Computed properties of Re2GaC (P-6m2)

Re2GaC was modelled from Mo2GaC (P63/mmc) by replacing Mo by Re, then relaxing it anew from a structure of space group P-6m2.

How was it computed?
Structure relaxed by r2SCAN in the program VASP. Also run on that structure: the hybrid HSE06 (VASP). Relaxed separately: PBEsol (GPAW).

Computing times, on virtual CPUs of a shared Intel Xeon server
Method | k-points | One run
r2SCAN (VASP) | 14×14×5 | not given
r2SCAN (GPAW) | 14×14×5 | 41 s on 4 CPUs
PBEsol (GPAW) | 14×14×5 | 37 s on 2 CPUs
rSCAN (GPAW) | 14×14×5 | 75 s on 2 CPUs
r2SCAN-L (VASP) | 14×14×5 | not given
HSE06 (VASP) | 12×12×4 | not given
RPA@r2SCAN (VASP) | n/a | not given
One run is the wall time to compute the 4-atom cell from scratch, at fixed geometry with those k-points, plus any analysis of its bands, orbitals and charges, which differs between methods. HSE06 (VASP) takes its exact exchange from every second k-point along each axis. The RPA's time for a cell covers about twenty starts of its program, on the primitive cell and several k-meshes, which count as one run.

The formation energy's elemental references include diamond-cubic C. The Fermi velocity is from interpolated bands, which at times puts it 10 to 20% too low. HSE06 tends to make a metal's bands too wide and its moments too large, so a GGA is often nearer to measurement. The density of states is a broadened average over interpolated bands, and can be 20% or more from the value at the Fermi level itself.

What does the calculation predict?
Property | Method and value
Formation energy (eV/atom) | r2SCAN gives 0.169, PBEsol gives 0.127
Volume per atom (Å³) | r2SCAN gives 12.37, PBEsol gives 12.22
Density of states at E_F (states/eV per atom) | r2SCAN gives 0.67, HSE06 gives 0.46, PBEsol gives 0.69
Mean Fermi velocity (10⁵ m/s) | r2SCAN gives 4.4, HSE06 gives 6.0, PBEsol gives 4.3

It has no band gap in r2SCAN, and the states at the Fermi level are mainly Re d. It has none in HSE06 either. The hybrid HSE12 in the program VASP has no result, as it failed a test of convergence.

What is known of its stability?
At 0 K, the machine-learned potential PET-OMAD-S finds no imaginary vibration in a supercell of 64 atoms. In r2SCAN it is unstable against its elements. The RPA's numerical error is about 5 meV per atom in a crystal with a clear gap and 15 in one without, or at times three times that, so it doesn't resolve smaller differences. Between two structures, the frozen 4f shell of Re can add up to 5 meV per atom for each 1% by which their volumes differ. In RPA@r2SCAN (VASP), at the r2SCAN geometry, this crystal's formation energy from the elements is 0.159 eV/atom, and another structure, of space group C2/m, lies 134 meV/atom higher.

Where are the atoms?
The crystal is hexagonal (P-6m2). Its primitive cell in JSON:
{"lattice_angstrom": [[2.8427, 0.0, 0.0], [-1.4214, 2.4619, 0.0], [0.0, 0.0, 7.0675]], "species": ["C", "Ga", "Re", "Re"], "fractional": [[0.6667, 0.3333, 0.5], [0.3333, 0.6667, 0.0], [0.0, 0.0, 0.3015], [0.0, 0.0, 0.6985]]}